Relaxed structures: In4PAs3

One point defect at a time was put into In4PAs3: P-on-As antisite (site 3 of 3); H interstitial. The perfect cell has 32 atoms. Its lattice was held, and the atoms relaxed.

In4PAs3 (Pm), relaxed in r2SCAN+D3(BJ)-ATM:
{"group": "Pm", "cell": {"a": 6.989, "b": 4.26, "c": 7.376, "beta": 90.01}, "sites": [["As", "1a", 0.1264, 0, 0.1639], ["As", "1b", 0.1247, 0.5, 0.6692], ["As", "1b", 0.6255, 0.5, 0.3345], ["In", "1a", 0.5033, 0, 0.1604], ["In", "1a", 0.9899, 0, 0.8329], ["In", "1b", 0.0023, 0.5, 0.3335], ["In", "1b", 0.5026, 0.5, 0.6731], ["P", "1a", 0.6233, 0, 0.8324]]}

A neutral P-on-As antisite (site 3 of 3) in In4PAs3 (Pm), 32-atom cell, relaxed in r2SCAN:
32
Lattice="-7.0204 0 7.4007 7.0212 0 7.4014 7.0208 8.5518 0.0004" pbc="T T T"
P 4.357 4.283 1.244
In 6.934 8.55 1.227
As 0.874 2.14 2.446
In 3.531 2.131 2.42
In 3.463 6.414 2.42
As -2.625 2.136 4.929
In 0.022 2.129 4.94
As 4.396 2.14 4.929
As 4.376 6.414 4.916
In 7.024 6.414 4.925
As 0.889 4.283 6.177
In 3.538 4.277 6.222
As 7.909 4.29 6.2
As 7.909 8.538 6.2
In 10.558 8.547 6.208
In 3.538 8.551 6.222
In -0.086 4.278 8.628
P 4.396 4.284 8.648
P 4.396 8.544 8.648
P 11.378 8.544 8.646
In 6.978 4.32 8.668
In 6.978 8.507 8.668
As 0.874 2.136 9.847
In 3.531 2.145 9.821
As 0.87 6.414 9.843
In 3.522 6.414 9.822
P 7.894 6.414 9.85
In 0.023 2.147 12.341
As 4.412 6.414 12.318
In 7.063 6.414 12.278
In 3.538 4.28 13.609
As 7.91 8.545 13.578

A neutral P-on-As antisite (site 3 of 3) in In4PAs3 (Pm), 32-atom cell, relaxed in PBEsol:
32
Lattice="-6.9956 0 7.3759 6.9978 0 7.378 6.9967 8.5136 0.001" pbc="T T T"
P 4.34 4.264 1.245
In 6.902 8.511 1.219
As 0.873 2.128 2.433
In 3.52 2.121 2.414
In 3.449 6.385 2.413
As -2.614 2.126 4.913
In 0.022 2.119 4.917
As 4.383 2.131 4.914
As 4.36 6.385 4.9
In 6.996 6.385 4.902
As 0.889 4.265 6.158
In 3.528 4.258 6.213
As 7.885 4.272 6.182
In 3.528 8.513 6.213
As 7.885 8.498 6.182
In 10.524 8.509 6.197
In -0.093 4.26 8.595
P 4.384 4.265 8.625
In 6.951 4.303 8.639
P 4.384 8.505 8.625
In 6.951 8.468 8.639
P 11.338 8.506 8.623
As 0.874 2.128 9.81
In 3.521 2.136 9.791
As 0.87 6.385 9.807
In 3.511 6.385 9.792
P 7.87 6.385 9.815
In 7.041 6.385 12.229
In 0.023 2.137 12.294
As 4.402 6.385 12.278
As 7.887 8.506 13.535
In 3.528 4.262 13.573

A neutral P-on-As antisite (site 3 of 3) in In4PAs3 (Pm), 32-atom cell, relaxed in r2SCAN+D3(BJ)-ATM:
32
Lattice="-6.9884 0 7.3753 6.9899 0 7.3767 6.9891 8.5206 0.0007" pbc="T T T"
P 4.336 4.268 1.24
In 6.903 8.519 1.224
As 0.87 2.132 2.437
In 3.516 2.123 2.412
In 3.448 6.39 2.412
As -2.613 2.128 4.911
In 0.023 2.121 4.924
As 4.376 2.132 4.911
As 4.355 6.39 4.899
In 6.993 6.39 4.909
As 0.885 4.267 6.156
In 3.523 4.261 6.201
As 7.874 4.275 6.181
In 3.523 8.52 6.201
As 7.874 8.506 6.181
In 10.512 8.516 6.187
In -0.085 4.262 8.599
P 4.376 4.268 8.619
In 6.947 4.305 8.64
P 4.376 8.513 8.619
In 6.947 8.476 8.64
P 11.326 8.513 8.617
As 0.871 2.129 9.813
In 3.516 2.137 9.788
As 0.866 6.39 9.81
In 3.507 6.39 9.788
P 7.859 6.39 9.818
In 7.032 6.39 12.237
In 0.024 2.139 12.3
As 4.393 6.39 12.275
As 7.875 8.513 13.533
In 3.524 4.265 13.563

A neutral H interstitial in In4PAs3 (Pm), 32-atom cell, relaxed in r2SCAN:
33
Lattice="-7.0204 0 7.4007 7.0212 0 7.4014 7.0208 8.5518 0.0004" pbc="T T T"
P 4.364 4.216 1.244
In 7.079 8.475 1.201
As 0.862 2.101 2.424
In 3.526 2.09 2.409
In 3.508 6.274 2.463
In 0.04 2.132 4.913
As 4.375 2.122 4.925
As 4.42 6.388 4.926
In 7.06 6.392 4.917
As -2.599 2.141 4.985
In 10.535 8.49 6.087
As 0.879 4.262 6.182
In 3.512 4.263 6.191
As 7.915 4.261 6.175
In 3.551 8.523 6.192
As 7.906 8.539 6.166
P 11.554 8.133 8.415
P -2.615 0 8.609
In -0.099 4.28 8.619
P 4.415 4.326 8.581
In 6.98 4.257 8.622
In 6.981 8.524 8.619
H 4.064 0.771 9.126
As 0.935 6.359 9.85
In 3.581 6.429 9.776
As 7.896 6.392 9.848
As 0.803 2.148 9.859
In 3.387 2.511 10.017
As 4.407 6.354 12.276
In 7.042 6.394 12.329
In -0.011 2.127 12.355
As 7.943 8.534 13.54
In 3.533 4.275 13.642

A neutral H interstitial in In4PAs3 (Pm), 32-atom cell, relaxed in PBEsol:
33
Lattice="-6.9956 0 7.3759 6.9978 0 7.378 6.9967 8.5136 0.001" pbc="T T T"
P 4.345 4.196 1.239
In 7.052 8.436 1.197
As 0.864 2.091 2.413
In 3.518 2.078 2.398
In 3.495 6.246 2.455
In 0.046 2.125 4.892
As 4.36 2.114 4.906
As 4.409 6.358 4.909
In 7.041 6.364 4.899
As -2.585 2.128 4.969
As 7.879 8.502 6.146
In 10.501 8.456 6.072
As 0.877 4.244 6.164
In 3.501 4.244 6.171
As 7.89 4.243 6.157
In 3.542 8.481 6.174
P 11.516 8.092 8.387
P 4.403 4.304 8.549
In 6.957 4.237 8.594
In -0.107 4.263 8.589
P 4.39 8.51 8.58
In 6.952 8.481 8.587
H 4.049 0.773 9.114
In 3.573 6.396 9.743
As 0.795 2.137 9.823
As 0.936 6.328 9.816
As 7.868 6.362 9.819
In 3.367 2.517 9.995
As 4.393 6.326 12.237
In -0.01 2.119 12.314
In 7.019 6.367 12.292
As 7.918 8.498 13.498
In 3.525 4.255 13.598

A neutral H interstitial in In4PAs3 (Pm), 32-atom cell, relaxed in r2SCAN+D3(BJ)-ATM:
33
Lattice="-6.9884 0 7.3753 6.9899 0 7.3767 6.9891 8.5206 0.0007" pbc="T T T"
P 4.342 4.2 1.242
In 7.046 8.444 1.198
As 0.857 2.093 2.416
In 3.51 2.081 2.401
In 3.491 6.252 2.457
In 0.04 2.125 4.896
As 4.355 2.114 4.907
As 4.402 6.365 4.91
In 7.031 6.37 4.9
As -2.587 2.132 4.967
As 7.87 8.509 6.146
In 10.489 8.46 6.068
As 0.875 4.247 6.162
In 3.497 4.247 6.17
As 7.88 4.246 6.155
In 3.536 8.491 6.172
P 11.501 8.103 8.389
P -2.603 0 8.579
In 6.95 4.241 8.593
In -0.1 4.264 8.59
P 4.396 4.309 8.551
In 6.951 8.493 8.59
H 4.044 0.775 9.098
In 3.567 6.405 9.741
As 0.801 2.139 9.825
As 0.933 6.335 9.816
As 7.86 6.368 9.816
In 3.374 2.5 9.981
As 4.386 6.33 12.233
In -0.01 2.12 12.312
In 7.01 6.372 12.288
As 7.907 8.504 13.495
In 3.519 4.259 13.596
